Hexagonal BiNbTe4 from first principles

This crystal was built from BiTaSe4 (P-6m2; itself made from MoSe2 by substitution) by replacing Ta by Nb, then replacing Se by Te.

Method
The geometry is from PBE+D3(BJ) (GPAW, 500 eV cutoff) under symmetry constraints.

Computing times, on virtual CPUs of a shared server
Method | k-points | One run
PBE+D3(BJ) (GPAW) | 11×11×3 | 63 s on 2 CPUs
r2SCAN+rVV10 (VASP) | 11×11×3 | not given
One run is the wall time to compute the 6-atom cell from scratch, at fixed geometry with those k-points, plus any analysis of its bands, orbitals and charges, which differs between methods.

A machine-learned potential finds that this structure, once disturbed, distorts and gains at least 50 meV per atom. The density of states is a broadened average over interpolated bands, and can be 20% or more from the value at the Fermi level itself.

Structure
data_BiNbTe4
_symmetry_space_group_name_H-M 'P-6m2'
_symmetry_Int_Tables_number 187
_cell_length_a 3.671
_cell_length_b 3.671
_cell_length_c 14.314
_cell_angle_alpha 90
_cell_angle_beta 90
_cell_angle_gamma 120
loop_
_atom_site_label
_atom_site_fract_x
_atom_site_fract_y
_atom_site_fract_z
Te1 0.3333 0.6667 0.373
Te2 0.6667 0.3333 0.1615
Nb1 0.6667 0.3333 0.5
Bi1 0.3333 0.6667 0

Properties
Property | PBE+D3(BJ)
Formation energy (eV/atom) | −0.153
Volume per atom (Å³) | 27.84
Density of states at E_F (states/eV per atom) | 0.86

It has no band gap in PBE+D3(BJ), and the states at the Fermi level are mainly Nb d and Te p.